Relaxed structures: PdAu2

Films of PdAu2 were cut with (11-20) or (10-11) faces. Each has the bulk's composition, and bare surfaces. The in-plane lattice was held at the bulk's, and all atoms relaxed.

The (11-20) surface of PdAu2 (R-3m), 8.5 Å film, relaxed in r2SCAN:
36
Lattice="14.0648 -0.006 0 -0.5848 4.9418 0 0 0 20.1051" pbc="T T F"
Au 9.086 1.848 6.532
Au 4.394 3.088 6.532
Pd 7.032 -0.003 6.603
Au 2.176 1.303 6.577
Au 11.304 3.632 6.577
Pd -0.292 2.471 6.658
Au 4.66 0.62 7.802
Au 11.591 1.187 7.779
Au 1.889 3.749 7.779
Au 8.82 4.316 7.802
Pd 0 0 7.91
Pd 6.74 2.468 7.922
Pd 7.032 -0.003 9.326
Pd -0.292 2.471 9.336
Au 2.174 1.162 9.397
Au 9.104 1.86 9.371
Au 4.376 3.076 9.371
Au 11.306 3.774 9.397
Au 4.669 0.605 10.734
Au 11.598 1.303 10.708
Au 1.882 3.633 10.708
Au 8.811 4.331 10.734
Pd 0 0 10.77
Pd 6.74 2.468 10.78
Pd 7.032 -0.003 12.183
Pd -0.292 2.471 12.195
Au 2.181 1.278 12.326
Au 9.112 1.845 12.303
Au 4.368 3.09 12.303
Au 11.299 3.658 12.326
Pd 0 0 13.447
Au 11.597 1.162 13.528
Pd 6.74 2.468 13.502
Au 1.883 3.774 13.528
Au 4.686 0.617 13.573
Au 8.794 4.319 13.573

The (11-20) surface of PdAu2 (R-3m), 8.5 Å film, relaxed in PBEsol:
36
Lattice="13.963 0 0 -0.5785 4.8885 0 0 0 20.1051" pbc="T T F"
Au 2.161 1.278 6.607
Au 9.026 1.836 6.566
Au 4.359 3.052 6.566
Au 11.224 3.61 6.607
Pd 6.982 0 6.653
Pd -0.289 2.444 6.7
Au 4.621 0.614 7.835
Au 11.504 1.192 7.821
Au 1.881 3.697 7.821
Au 8.764 4.275 7.835
Pd 0 0 7.937
Pd 6.692 2.444 7.947
Pd 6.982 0 9.342
Au 2.162 1.159 9.396
Au 9.045 1.84 9.373
Pd -0.289 2.444 9.35
Au 4.34 3.049 9.373
Au 11.222 3.73 9.396
Au 4.629 0.604 10.732
Au 11.511 1.285 10.709
Au 1.873 3.603 10.709
Au 8.756 4.284 10.732
Pd 0 0 10.755
Pd 6.692 2.444 10.764
Pd 6.982 0 12.159
Pd -0.289 2.444 12.168
Au 2.17 1.253 12.284
Au 9.053 1.831 12.27
Au 4.332 3.058 12.27
Au 11.215 3.636 12.284
Pd 0 0 13.405
Au 4.648 0.608 13.539
Au 11.513 1.166 13.498
Pd 6.692 2.444 13.452
Au 1.872 3.723 13.498
Au 8.737 4.28 13.539

The (10-11) surface of PdAu2 (R-3m), 13.5 Å film, relaxed in r2SCAN:
33
Lattice="14.0648 -0.0052 0 -0.2924 2.8581 0 0 0 25.8369" pbc="T T F"
Au 9.048 0.926 6.5
Pd 13.658 1.397 6.981
Au 4.411 1.895 7.049
Au 11.216 2.591 7.187
Pd 6.725 0.688 7.99
Au 1.912 1.64 8.351
Au 8.788 2.343 8.944
Pd 13.503 2.825 9.287
Au 4.341 0.444 9.491
Au 11.318 1.158 9.807
Pd 6.426 2.101 10.464
Au 1.897 0.194 10.983
Au 8.811 0.901 11.394
Pd 13.491 1.38 11.694
Au 4.079 1.861 11.972
Au 11.022 2.572 12.329
Pd 6.449 0.66 12.918
Au 1.585 1.606 13.507
Au 8.528 2.316 13.865
Pd 13.181 2.792 14.143
Au 4.088 0.418 14.442
Au 11.002 1.125 14.854
Pd 6.18 2.076 15.373
Au 1.581 0.162 16.03
Au 8.558 0.875 16.346
Pd 13.168 1.347 16.549
Au 3.819 1.835 16.893
Au 10.695 2.538 17.486
Pd 6.174 0.632 17.847
Au 1.39 1.586 18.65
Au 8.195 2.282 18.788
Pd 13.014 2.775 18.856
Au 3.851 0.394 19.337

The (10-11) surface of PdAu2 (R-3m), 13.5 Å film, relaxed in PBEsol:
33
Lattice="13.963 0 0 -0.2892 2.8273 0 0 0 25.8369" pbc="T T F"
Au 8.978 0.919 6.562
Pd 13.557 1.387 7.043
Au 4.375 1.876 7.108
Au 11.129 2.567 7.277
Pd 6.674 0.683 8.048
Au 1.896 1.622 8.409
Au 8.726 2.321 8.981
Pd 13.4 2.799 9.326
Au 4.303 0.44 9.524
Au 11.226 1.148 9.85
Pd 6.379 2.081 10.488
Au 1.884 0.193 10.998
Au 8.749 0.895 11.41
Pd 13.39 1.37 11.707
Au 4.047 1.842 11.98
Au 10.936 2.547 12.343
Pd 6.403 0.655 12.918
Au 1.58 1.59 13.494
Au 8.47 2.295 13.856
Pd 13.089 2.768 14.129
Au 4.057 0.415 14.427
Au 10.922 1.117 14.839
Pd 6.138 2.056 15.349
Au 1.58 0.162 15.987
Au 8.503 0.87 16.312
Pd 13.08 1.338 16.511
Au 3.791 1.816 16.856
Au 10.621 2.515 17.428
Pd 6.132 0.627 17.789
Au 1.388 1.57 18.56
Au 8.142 2.261 18.728
Pd 12.923 2.751 18.793
Au 3.828 0.392 19.275
